Relaxed structures: H3GaNF3

Biaxial strain was applied to H3GaNF3 in the (010) plane. Positive strain is tensile. The atoms and the rest of the lattice relaxed, so that the only stress is the imposed one.

H3GaNF3 (Aem2), relaxed in r2SCAN (VASP):
{"group": "Aem2", "cell": {"a": 5.453, "b": 5.453, "c": 9.626}, "sites": [["F", "4a", 0, 0, 0.1304], ["F", "4b", 0.5, 0, 0.0934], ["F", "4c", 0.2898, 0.25, 0.3003], ["Ga", "4c", 0.2511, 0.25, 0.1086], ["H", "4c", 0.0235, 0.25, 0.8772], ["H", "8d", 0.2832, 0.0984, 0.8616], ["N", "4c", 0.2048, 0.25, 0.9054]]}

H3GaNF3 (Aem2), relaxed in PBEsol (VASP):
{"group": "Aem2", "cell": {"a": 5.485, "b": 5.461, "c": 9.593}, "sites": [["F", "4a", 0, 0, 0.1303], ["F", "4b", 0.5, 0, 0.095], ["F", "4c", 0.2838, 0.25, 0.3014], ["Ga", "4c", 0.2504, 0.25, 0.108], ["H", "4c", 0.0225, 0.25, 0.8766], ["H", "8d", 0.2834, 0.0963, 0.861], ["N", "4c", 0.2052, 0.25, 0.9052]]}

H3GaNF3 (Aem2), relaxed in WC (SIESTA):
{"group": "Aem2", "cell": {"a": 5.525, "b": 5.502, "c": 9.424}, "sites": [["F", "4a", 0, 0, 0.3647], ["F", "4b", 0.5, 0, 0.4022], ["F", "4c", 0.283, 0.25, 0.1934], ["Ga", "4c", 0.2497, 0.25, 0.3923], ["H", "4c", 0.0198, 0.25, 0.6266], ["H", "8d", 0.2825, 0.0949, 0.6427], ["N", "4c", 0.2042, 0.25, 0.5971]]}

H3GaNF3 (Aem2), +0.75% biaxial strain in the (010) plane, relaxed in r2SCAN (VASP):
{"group": "Aem2", "cell": {"a": 5.497, "b": 5.424, "c": 9.694}, "sites": [["F", "4a", 0, 0, 0.1286], ["F", "4b", 0.5, 0, 0.094], ["F", "4c", 0.2867, 0.25, 0.2989], ["Ga", "4c", 0.2511, 0.25, 0.1083], ["H", "4c", 0.0271, 0.25, 0.8777], ["H", "8d", 0.2844, 0.0974, 0.8624], ["N", "4c", 0.2067, 0.25, 0.906]]}

H3GaNF3 (Aem2), +0.75% biaxial strain in the (010) plane, relaxed in PBEsol (VASP):
{"group": "Aem2", "cell": {"a": 5.526, "b": 5.431, "c": 9.665}, "sites": [["F", "4a", 0, 0, 0.1289], ["F", "4b", 0.5, 0, 0.0948], ["F", "4c", 0.282, 0.25, 0.2998], ["Ga", "4c", 0.2503, 0.25, 0.1078], ["H", "4c", 0.0248, 0.25, 0.8774], ["H", "8d", 0.2833, 0.0954, 0.8619], ["N", "4c", 0.2059, 0.25, 0.906]]}

H3GaNF3 (Aem2), +0.75% biaxial strain in the (010) plane, relaxed in WC (SIESTA):
{"group": "Aem2", "cell": {"a": 5.567, "b": 5.467, "c": 9.495}, "sites": [["F", "4a", 0, 0, 0.365], ["F", "4b", 0.5, 0, 0.4036], ["F", "4c", 0.2829, 0.25, 0.1952], ["Ga", "4c", 0.2496, 0.25, 0.3926], ["H", "4c", 0.0207, 0.25, 0.6257], ["H", "8d", 0.2811, 0.0938, 0.6416], ["N", "4c", 0.2035, 0.25, 0.5963]]}

H3GaNF3 (Aem2), +1.5% biaxial strain in the (010) plane, relaxed in r2SCAN (VASP):
{"group": "Aem2", "cell": {"a": 5.537, "b": 5.396, "c": 9.766}, "sites": [["F", "4a", 0, 0, 0.1275], ["F", "4b", 0.5, 0, 0.0935], ["F", "4c", 0.2855, 0.25, 0.2973], ["Ga", "4c", 0.2511, 0.25, 0.1081], ["H", "4c", 0.0291, 0.25, 0.8785], ["H", "8d", 0.2842, 0.0966, 0.8634], ["N", "4c", 0.2073, 0.25, 0.9068]]}

H3GaNF3 (Aem2), +1.5% biaxial strain in the (010) plane, relaxed in PBEsol (VASP):
{"group": "Aem2", "cell": {"a": 5.567, "b": 5.403, "c": 9.737}, "sites": [["F", "4a", 0, 0, 0.1274], ["F", "4b", 0.5, 0, 0.0948], ["F", "4c", 0.28, 0.25, 0.2981], ["Ga", "4c", 0.2503, 0.25, 0.1075], ["H", "4c", 0.0273, 0.25, 0.8782], ["H", "8d", 0.2835, 0.0945, 0.8628], ["N", "4c", 0.207, 0.25, 0.9067]]}

H3GaNF3 (Aem2), +1.5% biaxial strain in the (010) plane, relaxed in WC (SIESTA):
{"group": "Aem2", "cell": {"a": 5.609, "b": 5.435, "c": 9.566}, "sites": [["F", "4a", 0, 0, 0.3661], ["F", "4b", 0.5, 0, 0.404], ["F", "4c", 0.2814, 0.25, 0.1968], ["Ga", "4c", 0.2495, 0.25, 0.3929], ["H", "4c", 0.0229, 0.25, 0.6249], ["H", "8d", 0.281, 0.0928, 0.6407], ["N", "4c", 0.2041, 0.25, 0.5955]]}

H3GaNF3 (Aem2), +2.25% biaxial strain in the (010) plane, relaxed in r2SCAN (VASP):
{"group": "Aem2", "cell": {"a": 5.578, "b": 5.367, "c": 9.838}, "sites": [["F", "4a", 0, 0, 0.1263], ["F", "4b", 0.5, 0, 0.0932], ["F", "4c", 0.2843, 0.25, 0.2956], ["Ga", "4c", 0.2509, 0.25, 0.1077], ["H", "4c", 0.0313, 0.25, 0.8793], ["H", "8d", 0.2843, 0.0957, 0.8644], ["N", "4c", 0.2081, 0.25, 0.9076]]}

H3GaNF3 (Aem2), +2.25% biaxial strain in the (010) plane, relaxed in PBEsol (VASP):
{"group": "Aem2", "cell": {"a": 5.608, "b": 5.374, "c": 9.809}, "sites": [["F", "4a", 0, 0, 0.3739], ["F", "4b", 0.5, 0, 0.4056], ["F", "4c", 0.2786, 0.25, 0.2035], ["Ga", "4c", 0.2502, 0.25, 0.3928], ["H", "4c", 0.0294, 0.25, 0.6209], ["H", "8d", 0.2833, 0.0936, 0.6362], ["N", "4c", 0.2076, 0.25, 0.5925]]}

H3GaNF3 (Aem2), +2.25% biaxial strain in the (010) plane, relaxed in WC (SIESTA):
{"group": "Aem2", "cell": {"a": 5.65, "b": 5.409, "c": 9.636}, "sites": [["F", "4a", 0, 0, 0.3671], ["F", "4b", 0.5, 0, 0.4046], ["F", "4c", 0.2805, 0.25, 0.1986], ["Ga", "4c", 0.2495, 0.25, 0.3931], ["H", "4c", 0.0245, 0.25, 0.624], ["H", "8d", 0.2802, 0.092, 0.6397], ["N", "4c", 0.2042, 0.25, 0.5947]]}

H3GaNF3 (Aem2), +2.25% biaxial strain in the (010) plane, other dimensions held, relaxed in r2SCAN (VASP):
{"group": "Aem2", "cell": {"a": 5.578, "b": 5.453, "c": 9.838}, "sites": [["F", "4a", 0, 0, 0.1239], ["F", "4b", 0.5, 0, 0.095], ["F", "4c", 0.2804, 0.25, 0.2955], ["Ga", "4c", 0.2509, 0.25, 0.108], ["H", "4c", 0.0338, 0.25, 0.8793], ["H", "8d", 0.287, 0.0982, 0.8646], ["N", "4c", 0.2107, 0.25, 0.9077]]}

H3GaNF3 (Aem2), +2.25% biaxial strain in the (010) plane, other dimensions held, relaxed in PBEsol (VASP):
{"group": "Aem2", "cell": {"a": 5.608, "b": 5.461, "c": 9.809}, "sites": [["F", "4a", 0, 0, 0.1248], ["F", "4b", 0.5, 0, 0.0948], ["F", "4c", 0.2772, 0.25, 0.2962], ["Ga", "4c", 0.2503, 0.25, 0.1074], ["H", "4c", 0.0301, 0.25, 0.8794], ["H", "8d", 0.2845, 0.0962, 0.8641], ["N", "4c", 0.2085, 0.25, 0.9077]]}

H3GaNF3 (Aem2), +2.25% biaxial strain in the (010) plane, other dimensions held, relaxed in WC (SIESTA):
{"group": "Aem2", "cell": {"a": 5.65, "b": 5.502, "c": 9.636}, "sites": [["F", "4a", 0, 0, 0.3704], ["F", "4b", 0.5, 0, 0.4018], ["F", "4c", 0.2752, 0.25, 0.1986], ["Ga", "4c", 0.2495, 0.25, 0.3928], ["H", "4c", 0.0275, 0.25, 0.6239], ["H", "8d", 0.2833, 0.0947, 0.6397], ["N", "4c", 0.2074, 0.25, 0.5946]]}
